Mn2CoCuSb2 (R3m)

The starting structure is that of CuMnSb (F-43m), with 1/2 of the Cu replaced by Co in one ordered arrangement.

We optimised the atoms and lattice with plane-wave PBE in GPAW, keeping the symmetry. For comparison we relaxed it with the machine-learned potential PET-OMat-S.

Computing times, on virtual CPUs of a shared server
Method | k-points | One run
PBE (GPAW) | 10×10×10 | 8.9 min on 8 CPUs
SCAN (VASP) | 10×10×10 | not given
PET-OMat-S | n/a | under 1 s on 1 CPU
One run is the wall time to compute the 6-atom cell from scratch, at fixed geometry with those k-points, plus any analysis of its bands, orbitals and charges, which differs between methods.

The density of states is a broadened average over interpolated bands, and can be 20% or more from the value at the Fermi level itself. The formation energy's elemental references include antiferromagnetic fcc Mn. Bulk Mn2CoCuSb2 was computed with parallel spins. At its relaxed geometry under PBE, one antiparallel start ends about 50 meV per magnetic atom higher, and no other order was tried.

The crystal is trigonal (R3m). Its primitive cell in POSCAR format:
Mn2CoCuSb2
1.0
-2.1022 -3.6411 0
2.1022 -3.6411 0
-2.1022 1.2137 6.8739
Mn Co Cu Sb
2 1 1 2
Direct
0.2537 0.4926 0.2389
0.7459 0.5081 0.7622
0.6265 0.747 0.1206
0.1241 0.7517 0.6276
0.9958 0.0085 0.0127
0.504 0.992 0.488

Property | PBE | PET-OMat-S
Formation energy (eV/atom) | −0.017 | −0.040
Spin moment per atom (μB) | 1.33 | n/a
Volume per atom (Å³) | 17.54 | 17.64
Bulk modulus (GPa) | n/a | 94
Density of states at E_F (states/eV per atom) | 0.28 | n/a

It has no band gap in PBE, and the states at the Fermi level are mainly Co d and Mn d.

At 0 K, PET-OMat-S finds no imaginary vibration in a supercell of 24 atoms.